Relaxed structures: ScN

Biaxial strain was applied to ScN in the (111) plane. Positive strain is tensile. The atoms and the rest of the lattice relaxed, so that the only stress is the imposed one.

ScN (Fm-3m), +1% biaxial strain in the (111) plane, relaxed in PBE (VASP):
{"group": "R-3m", "cell": {"a": 3.227, "c": 7.793}, "sites": [["N", "3b", 0, 0, 0.5], ["Sc", "3a", 0, 0, 0]]}

ScN (Fm-3m), +2% biaxial strain in the (111) plane, relaxed in PBE (VASP):
{"group": "R-3m", "cell": {"a": 3.259, "c": 7.761}, "sites": [["N", "3b", 0, 0, 0.5], ["Sc", "3a", 0, 0, 0]]}

ScN (Fm-3m), +3% biaxial strain in the (111) plane, relaxed in PBE (VASP):
{"group": "R-3m", "cell": {"a": 3.291, "c": 7.728}, "sites": [["N", "3b", 0, 0, 0.5], ["Sc", "3a", 0, 0, 0]]}

ScN (Fm-3m), +3% biaxial strain in the (111) plane, other dimensions held, relaxed in PBE (VASP):
{"group": "R-3m", "cell": {"a": 3.291, "c": 7.825}, "sites": [["N", "3b", 0, 0, 0.5], ["Sc", "3a", 0, 0, 0]]}
